Relaxed structures: BiSbTe3

Sheets with different numbers of (001) layers were taken from layered BiSbTe3, stacked as in the bulk. Indices refer to the conventional cell of the ordered crystal (P21/m). On the hexagonal axes of the simpler crystal in which Sb and Bi aren't told apart, (001) is of the type {0001}. Each sheet stands free in vacuum, and its atoms and in-plane lattice relaxed.

BiSbTe3 (P21/m), relaxed in PBE+D3(BJ) (Quantum ESPRESSO):
{"group": "P2_1/m", "cell": {"a": 7.499, "b": 4.326, "c": 10.302, "beta": 104.02}, "sites": [["Bi", "2e", 0.147, 0.75, 0.1933], ["Sb", "2e", 0.3466, 0.75, 0.7947], ["Te", "2e", 0.0349, 0.25, 0.3709], ["Te", "2e", 0.257, 0.25, 0.9963], ["Te", "2e", 0.4541, 0.25, 0.6266]]}

A sheet of BiSbTe3 (P21/m), 2 layers, relaxed in PBE+D3(BJ) (Quantum ESPRESSO):
20
Lattice="4.304 0 0 0 7.4644 0 0 0 30.6079" pbc="T T F"
Te 3.228 3.114 6.538
Te 1.076 6.752 6.532
Sb 1.076 4.326 8.208
Bi 3.228 0.57 8.31
Te 3.228 5.497 10.24
Te 1.076 1.884 10.302
Bi 1.076 6.803 12.212
Sb 3.228 3.048 12.332
Te 3.228 0.614 14.004
Te 1.076 4.276 14.021
Te 1.076 1.793 16.604
Te 3.228 5.594 16.587
Sb 1.076 6.822 18.276
Bi 3.228 3.067 18.396
Te 3.228 0.522 20.306
Te 1.076 4.374 20.368
Bi 1.076 1.836 22.298
Sb 3.228 5.544 22.4
Te 3.228 3.118 24.076
Te 1.076 6.756 24.07
